Relaxed structures: La2YScO6

Hydrostatic pressure was applied to La2YScO6. The atoms and the lattice relaxed at each pressure.

La2YScO6 (Amm2), at 5 GPa, relaxed in PBEsol (Quantum ESPRESSO):
{"group": "Amm2", "cell": {"a": 3.734, "b": 9.151, "c": 8.344}, "sites": [["La", "4d", 0, 0.1923, 0.0448], ["O", "2a", 0, 0, 0.2611], ["O", "2b", 0.5, 0, 0.013], ["O", "4d", 0, 0.1504, 0.7689], ["O", "4e", 0.5, 0.1499, 0.5094], ["Sc", "2b", 0.5, 0, 0.3451], ["Y", "2b", 0.5, 0, 0.7348]]}

La2YScO6 (Amm2), at 10 GPa, relaxed in PBEsol (Quantum ESPRESSO):
{"group": "Amm2", "cell": {"a": 3.726, "b": 9.04, "c": 8.212}, "sites": [["La", "4d", 0, 0.1924, 0.0454], ["O", "2a", 0, 0, 0.2624], ["O", "2b", 0.5, 0, 0.0171], ["O", "4d", 0, 0.1494, 0.7685], ["O", "4e", 0.5, 0.1507, 0.5084], ["Sc", "2b", 0.5, 0, 0.3416], ["Y", "2b", 0.5, 0, 0.7343]]}

La2YScO6 (Amm2), at 15 GPa, relaxed in PBEsol (Quantum ESPRESSO):
{"group": "Amm2", "cell": {"a": 3.724, "b": 8.938, "c": 8.09}, "sites": [["La", "4d", 0, 0.1925, 0.5041], ["O", "2a", 0, 0, 0.2858], ["O", "2b", 0.5, 0, 0.529], ["O", "4d", 0, 0.1481, 0.782], ["O", "4e", 0.5, 0.1517, 0.0425], ["Sc", "2b", 0.5, 0, 0.2118], ["Y", "2b", 0.5, 0, 0.8162]]}
